Relaxed structures: Mg2HfO4

The amount of N in Mg2HfO4 was varied, by putting it in place of one O atom in cells of 56 and 14 atoms. In each cell the atoms and the lattice relaxed.

Mg2HfO4 (Fd-3m), relaxed in MS0 (VASP):
{"group": "Fd-3m", "origin": 2, "cell": {"a": 8.581}, "sites": [["Hf", "8b", 0.125, 0.125, 0.625], ["Mg", "16c", 0, 0, 0], ["O", "32e", 0.0064, 0.0064, 0.2436]]}

N substituting for O in Mg2HfO4 (Fd-3m), 3.12% N, spin-polarized, relaxed in r2SCAN (VASP):
{"group": "R3m", "cell": {"a": 12.141, "c": 14.924}, "sites": [["Hf", "3a", 0, 0, 0.0096], ["Hf", "3a", 0, 0, 0.2517], ["Hf", "9b", 0.0001, 0.5, 0.9995], ["Hf", "9b", 0.1677, 0.3354, 0.5827], ["Mg", "3a", 0, 0, 0.6246], ["Mg", "9b", 0.0001, 0.5001, 0.6248], ["Mg", "9b", 0.0842, 0.1685, 0.7894], ["Mg", "9b", 0.1667, 0.0833, 0.4586], ["Mg", "18c", 0.0007, 0.2507, 0.1249], ["N", "3a", 0, 0, 0.8747], ["O", "3a", 0, 0, 0.383], ["O", "9b", 0.0796, 0.1591, 0.5399], ["O", "9b", 0.0896, 0.1792, 0.0456], ["O", "9b", 0.1579, 0.079, 0.7099], ["O", "9b", 0.167, 0.3341, 0.2017], ["O", "9b", 0.1674, 0.3349, 0.714], ["O", "9b", 0.1744, 0.0872, 0.2058], ["O", "18c", 0.0097, 0.2555, 0.8717], ["O", "18c", 0.0882, 0.4129, 0.0435]]}

N substituting for O in Mg2HfO4 (Fd-3m), 3.12% N, spin-polarized, relaxed in PBEsol (VASP):
{"group": "R3m", "cell": {"a": 12.15, "c": 14.936}, "sites": [["Hf", "3a", 0, 0, 0.0093], ["Hf", "3a", 0, 0, 0.2515], ["Hf", "9b", 0.0001, 0.5001, 0.9995], ["Hf", "9b", 0.1676, 0.3352, 0.5828], ["Mg", "3a", 0, 0, 0.6245], ["Mg", "9b", 0.0002, 0.5001, 0.6248], ["Mg", "9b", 0.084, 0.1679, 0.7897], ["Mg", "9b", 0.1667, 0.0833, 0.4585], ["Mg", "18c", 0.0006, 0.2506, 0.1249], ["N", "3a", 0, 0, 0.8748], ["O", "3a", 0, 0, 0.3827], ["O", "9b", 0.0796, 0.1592, 0.5398], ["O", "9b", 0.0895, 0.179, 0.0455], ["O", "9b", 0.1581, 0.0791, 0.7097], ["O", "9b", 0.167, 0.3341, 0.2018], ["O", "9b", 0.1673, 0.3347, 0.714], ["O", "9b", 0.1744, 0.0872, 0.2059], ["O", "18c", 0.0095, 0.2554, 0.8718], ["O", "18c", 0.0881, 0.4129, 0.0434]]}

N substituting for O in Mg2HfO4 (Fd-3m), 3.12% N, spin-polarized, relaxed in MS0 (VASP):
{"group": "R3m", "cell": {"a": 12.139, "c": 14.923}, "sites": [["Hf", "3a", 0, 0, 0.0093], ["Hf", "3a", 0, 0, 0.2517], ["Hf", "9b", 0.0001, 0.5, 0.9995], ["Hf", "9b", 0.1676, 0.3353, 0.5827], ["Mg", "3a", 0, 0, 0.6245], ["Mg", "9b", 0.0003, 0.5001, 0.6248], ["Mg", "9b", 0.0842, 0.1685, 0.7893], ["Mg", "9b", 0.1667, 0.0834, 0.4585], ["Mg", "18c", 0.0007, 0.2507, 0.125], ["N", "3a", 0, 0, 0.8747], ["O", "3a", 0, 0, 0.3827], ["O", "9b", 0.0797, 0.1594, 0.5399], ["O", "9b", 0.0893, 0.1787, 0.0457], ["O", "9b", 0.1582, 0.0791, 0.7097], ["O", "9b", 0.167, 0.334, 0.2019], ["O", "9b", 0.1674, 0.3348, 0.7138], ["O", "9b", 0.1742, 0.0871, 0.206], ["O", "18c", 0.0093, 0.2553, 0.8718], ["O", "18c", 0.0879, 0.413, 0.0434]]}

N substituting for O in Mg2HfO4 (Fd-3m), 12.5% N, spin-polarized, relaxed in r2SCAN (VASP):
14
Lattice="0.0508 4.342 4.342 4.342 0.0508 4.342 4.342 4.342 0.0508" pbc="T T T"
Hf 0.063 0.063 0.063
Hf 2.183 2.183 2.183
O 3.319 3.319 3.319
Mg 5.412 3.271 3.271
Mg 3.271 5.412 3.271
O 5.377 5.377 3.338
Mg 3.271 3.271 5.412
O 5.377 3.338 5.377
O 3.338 5.377 5.377
Mg 5.452 5.452 5.452
O 7.54 5.544 5.544
O 5.544 7.54 5.544
O 5.544 5.544 7.54
N 7.636 7.636 7.636

N substituting for O in Mg2HfO4 (Fd-3m), 12.5% N, spin-polarized, relaxed in PBEsol (VASP):
14
Lattice="0.0533 4.3455 4.3455 4.3455 0.0533 4.3455 4.3455 4.3455 0.0533" pbc="T T T"
Hf 0.061 0.061 0.061
Hf 2.186 2.186 2.186
O 3.322 3.322 3.322
Mg 5.42 3.274 3.274
Mg 3.274 5.42 3.274
O 5.383 5.383 3.343
Mg 3.274 3.274 5.42
O 5.383 3.343 5.383
O 3.343 5.383 5.383
Mg 5.457 5.457 5.457
O 7.547 5.549 5.549
O 5.549 7.547 5.549
O 5.549 5.549 7.547
N 7.646 7.646 7.646

N substituting for O in Mg2HfO4 (Fd-3m), 12.5% N, spin-polarized, relaxed in MS0 (VASP):
14
Lattice="0.0526 4.3422 4.3422 4.3422 0.0526 4.3422 4.3422 4.3422 0.0526" pbc="T T T"
Hf 0.061 0.061 0.061
Hf 2.183 2.183 2.183
O 3.318 3.318 3.318
Mg 5.412 3.271 3.271
Mg 3.271 5.412 3.271
O 5.38 5.38 3.339
Mg 3.271 3.271 5.412
O 5.38 3.339 5.38
O 3.339 5.38 5.38
Mg 5.453 5.453 5.453
O 7.545 5.545 5.545
O 5.545 7.545 5.545
O 5.545 5.545 7.545
N 7.639 7.639 7.639
